Relaxed structures: LaFeSe3

In LaFeSe3, the spins of the Fe atoms were started parallel, alternating in sign from one plane of Fe to the next, or absent. The atoms, the lattice and the sizes of the moments relaxed in each state.

LaFeSe3 (Pnma), spins ferromagnetic, unstable to distortion according to a learned potential, relaxed in r2SCAN (VASP):
{"group": "Pnma", "cell": {"a": 7.6, "b": 9.61, "c": 6.52}, "sites": [["Fe", "4a", 0, 0, 0], ["La", "4c", 0.1166, 0.25, 0.4526], ["Se", "4c", 0.003, 0.75, 0.1014], ["Se", "8d", 0.1715, 0.5461, 0.6849]]}

LaFeSe3 (Pnma), spins ferromagnetic, unstable to distortion according to a learned potential, relaxed in PBEsol (VASP):
{"group": "Pnma", "cell": {"a": 7.285, "b": 9.583, "c": 6.12}, "sites": [["Fe", "4a", 0, 0, 0], ["La", "4c", 0.1055, 0.25, 0.4311], ["Se", "4c", 0.0074, 0.75, 0.0886], ["Se", "8d", 0.189, 0.5357, 0.6647]]}

LaFeSe3 (Pnma), spins alternating (001) planes, relaxed in r2SCAN (VASP):
{"group": "Pnma", "cell": {"a": 7.396, "b": 9.649, "c": 6.676}, "sites": [["Fe", "4a", 0, 0, 0], ["La", "4c", 0.106, 0.25, 0.541], ["Se", "4c", 0.0121, 0.75, 0.8919], ["Se", "8d", 0.1869, 0.5489, 0.3176]]}

LaFeSe3 (Pnma), spins alternating (001) planes, relaxed in PBEsol (VASP):
{"group": "Pnma", "cell": {"a": 7.345, "b": 9.496, "c": 6.274}, "sites": [["Fe", "4a", 0, 0, 0], ["La", "4c", 0.1129, 0.25, 0.5601], ["Se", "4c", 0.0006, 0.75, 0.9053], ["Se", "8d", 0.1808, 0.5411, 0.3274]]}

LaFeSe3 (Pnma), spins alternating (010) planes, relaxed in r2SCAN (VASP):
{"group": "Pnma", "cell": {"a": 7.446, "b": 9.715, "c": 6.581}, "sites": [["Fe", "4a", 0, 0, 0], ["La", "4c", 0.1096, 0.75, 0.4531], ["Se", "4c", 0.0106, 0.25, 0.1037], ["Se", "8d", 0.1817, 0.0479, 0.6781]]}

LaFeSe3 (Pnma), spins alternating (010) planes, relaxed in PBEsol (VASP):
{"group": "Pnma", "cell": {"a": 7.376, "b": 9.462, "c": 6.168}, "sites": [["Fe", "4a", 0, 0, 0], ["La", "4c", 0.1065, 0.75, 0.4304], ["Se", "4c", 0.0133, 0.25, 0.0987], ["Se", "8d", 0.1877, 0.0385, 0.6653]]}

LaFeSe3 (Pnma), spins alternating (110) planes, relaxed in r2SCAN (VASP):
{"group": "Pnma", "cell": {"a": 7.388, "b": 9.688, "c": 6.652}, "sites": [["Fe", "4a", 0, 0, 0], ["La", "4c", 0.1059, 0.25, 0.5422], ["Se", "4c", 0.0117, 0.75, 0.8956], ["Se", "8d", 0.1861, 0.5477, 0.3186]]}

LaFeSe3 (Pnma), spins alternating (110) planes, relaxed in PBEsol (VASP):
{"group": "Pnma", "cell": {"a": 7.4, "b": 9.464, "c": 6.279}, "sites": [["Fe", "4a", 0, 0, 0], ["La", "4c", 0.1102, 0.25, 0.5646], ["Se", "4c", 0.0112, 0.75, 0.8989], ["Se", "8d", 0.1832, 0.5408, 0.3318]]}

LaFeSe3 (Pnma), no spin, relaxed in r2SCAN (VASP):
{"group": "Pnma", "cell": {"a": 7.156, "b": 9.383, "c": 6.468}, "sites": [["Fe", "4a", 0, 0, 0], ["La", "4c", 0.1057, 0.25, 0.4491], ["Se", "4c", 0, 0.25, 0.9], ["Se", "8d", 0.1894, 0.5398, 0.6755]]}

LaFeSe3 (Pnma), no spin, relaxed in PBEsol (VASP):
{"group": "Pnma", "cell": {"a": 7.164, "b": 9.391, "c": 6.074}, "sites": [["Fe", "4a", 0, 0, 0], ["La", "4c", 0.107, 0.25, 0.4234], ["Se", "4c", 0.0071, 0.75, 0.0993], ["Se", "8d", 0.188, 0.5326, 0.6596]]}
